Crystal record: Na3In3P2 (Pmmm)

This crystal was modelled from Na3Li3P2 (Pmmm; itself made from Li3N by substitution) by replacing Li by In.

We optimised the atoms and lattice with plane-wave PBEsol in VASP, keeping the symmetry. For comparison we relaxed it with the machine-learned potential MACE-MPA-0.

Computing times, on virtual CPUs of a shared server
Method | k-points | One run
PBEsol (VASP) | 8×7×5 | 2.9 min on 6 CPUs
SCAN (VASP) | 8×7×5 | 21 min on 4 CPUs
MACE-MPA-0 | n/a | under 1 s on 1 CPU
One run is the wall time to compute the 8-atom cell from scratch, at fixed geometry with those k-points, plus any analysis of its bands, orbitals and charges, which differs between methods.

A machine-learned potential finds that this structure, once disturbed, distorts and gains at least 203 meV per atom. The density of states is a broadened average over interpolated bands, and can be 20% or more from the value at the Fermi level itself. The formation energy's elemental references include orthorhombic P.

data_Na3In3P2
_symmetry_space_group_name_H-M 'Pmmm'
_symmetry_Int_Tables_number 47
_cell_length_a 5.074
_cell_length_b 5.396
_cell_length_c 8.816
_cell_angle_alpha 90
_cell_angle_beta 90
_cell_angle_gamma 90
loop_
_atom_site_label
_atom_site_fract_x
_atom_site_fract_y
_atom_site_fract_z
In1 0.5 0 0.167
In2 0.5 0.5 0.5
Na1 0 0.5 0
Na2 0 0 0.336
P1 0 0 0
P2 0.5 0 0.5

Formation energy (eV/atom): PBEsol gives 0.080, MACE-MPA-0 gives 0.063
Volume per atom (Å³): PBEsol gives 30.17, MACE-MPA-0 gives 32.31
Density of states at E_F (states/eV per atom): PBEsol gives 0.48

It has no band gap in PBEsol, and the states at the Fermi level are mainly In p and P p.

At 0 K, MACE-MPA-0 finds it unstable, with imaginary vibration at the zone centre (down to 94i cm⁻¹). In PBEsol it is unstable against its elements.